Relaxed structures: Pb2HfRuO6

Biaxial strain was applied to Pb2HfRuO6 in the (110) plane. Positive strain is tensile. The atoms and the rest of the lattice relaxed, so that the only stress is the imposed one.

Pb2HfRuO6 (I4/m), -2.4% biaxial strain in the (110) plane, spin-polarized, relaxed in PBEsol (VASP):
{"group": "C2/m", "cell": {"a": 7.79, "b": 7.878, "c": 5.614, "beta": 133.74}, "sites": [["Hf", "2a", 0, 0, 0], ["O", "4g", 0, 0.2549, 0], ["O", "4i", 0.2097, 0.5, 0.4885], ["O", "4i", 0.2193, 0, 0.9274], ["Pb", "4h", 0, 0.2496, 0.5], ["Ru", "2b", 0, 0.5, 0]]}

Pb2HfRuO6 (I4/m), -1.2% biaxial strain in the (110) plane, spin-polarized, relaxed in PBEsol (VASP):
{"group": "C2/m", "cell": {"a": 7.886, "b": 7.975, "c": 5.627, "beta": 134.38}, "sites": [["Hf", "2a", 0, 0, 0], ["O", "4g", 0, 0.255, 0], ["O", "4i", 0.209, 0.5, 0.4889], ["O", "4i", 0.2196, 0, 0.9282], ["Pb", "4h", 0, 0.2501, 0.5], ["Ru", "2b", 0, 0.5, 0]]}

Pb2HfRuO6 (I4/m), +1.2% biaxial strain in the (110) plane, spin-polarized, relaxed in PBEsol (VASP):
{"group": "C2/m", "cell": {"a": 7.922, "b": 8.169, "c": 5.651, "beta": 134.38}, "sites": [["Hf", "2a", 0, 0, 0], ["O", "4g", 0, 0.255, 0], ["O", "4i", 0.2075, 0.5, 0.4894], ["O", "4i", 0.2185, 0, 0.9263], ["Pb", "4h", 0, 0.251, 0.5], ["Ru", "2b", 0, 0.5, 0]]}

Pb2HfRuO6 (I4/m), +2.4% biaxial strain in the (110) plane, spin-polarized, relaxed in PBEsol (VASP):
{"group": "C2/m", "cell": {"a": 7.867, "b": 8.266, "c": 5.658, "beta": 133.76}, "sites": [["Hf", "2a", 0, 0, 0], ["O", "4g", 0, 0.2549, 0], ["O", "4i", 0.2062, 0.5, 0.4899], ["O", "4i", 0.2188, 0, 0.9265], ["Pb", "4h", 0, 0.2536, 0.5], ["Ru", "2b", 0, 0.5, 0]]}

Pb2HfRuO6 (I4/m), +2.4% biaxial strain in the (110) plane, other dimensions held, spin-polarized, relaxed in PBEsol (VASP):
{"group": "C2/m", "cell": {"a": 7.981, "b": 8.266, "c": 5.712, "beta": 134.32}, "sites": [["Hf", "2a", 0, 0, 0], ["O", "4g", 0, 0.2549, 0], ["O", "4i", 0.2114, 0.5, 0.9332], ["O", "4i", 0.2192, 0, 0.5105], ["Pb", "4h", 0, 0.2464, 0.5], ["Ru", "2b", 0, 0.5, 0]]}
